Computed properties of Mg2Cd3Hg3O8 (Pm)

This crystal was derived from MgZn3O4 (Pm; itself made from ZnO by substitution) by replacing 50% of the Zn by Cd in an ordered pattern, then replacing Zn by Hg.

Quantum ESPRESSO relaxed the cell in PBEsol, with GBRV 1.5 ultrasoft PBEsol pseudopotentials, cutoffs of 45 Ry for the orbitals and 360 Ry for the density, and Gaussian smearing of 0.1 eV. That geometry also served for the hybrid HSE06 (VASP). A copy was also relaxed with the machine-learned potential SevenNet-l3i5.

Computing times, on virtual CPUs of a shared server
Method | k-points | One run
PBEsol (Quantum ESPRESSO) | 5×9×3 | 4.6 min on 8 CPUs
r2SCAN (GPAW) | 5×9×3 | not given
HSE06 (VASP) | 3×5×2 | not given
SevenNet-l3i5 | n/a | under 1 s on 1 CPU
One run is the wall time to compute the 16-atom cell from scratch, at fixed geometry with those k-points, plus any analysis of its bands, orbitals and charges, which differs between methods.

Spin-orbit coupling is left out of the properties listed below, though the crystal holds Hg.

The crystal is monoclinic (Pm). Its primitive cell in fractional coordinates:
a, b, c = 6.062, 3.458, 11.927 Å; α, β, γ = 90°, 102.19°, 90°
O 0.24 0.5 0.0773
O 0.4555 0 0.2963
O 0.6564 0.5 0.5585
O 0.9335 0 0.8241
O 0.6845 0 0.0579
O 0.0081 0.5 0.3048
O 0.1704 0 0.5739
O 0.4316 0.5 0.8415
Mg 0.2928 0.5 0.2451
Mg 0.5169 0.5 0.0093
Cd 0.0216 0 0.0087
Cd 0.7856 0 0.2438
Cd 0.2403 0 0.7596
Hg 0.4156 0 0.4726
Hg 0.7087 0.5 0.7455
Hg 0.9384 0.5 0.4813

At 0 K, SevenNet-l3i5 finds no imaginary vibration in a supercell of 64 atoms.

Property | Method and value
Band gap (eV) | PBEsol gives 0.15, HSE06 gives 0.92
Formation energy (eV/atom) | PBEsol gives −1.099
Volume per atom (Å³) | PBEsol gives 15.27, SevenNet-l3i5 gives 16.32
Bulk modulus (GPa) | SevenNet-l3i5 gives 89

The PBEsol gap is so narrow that the bands may be crossed or inverted.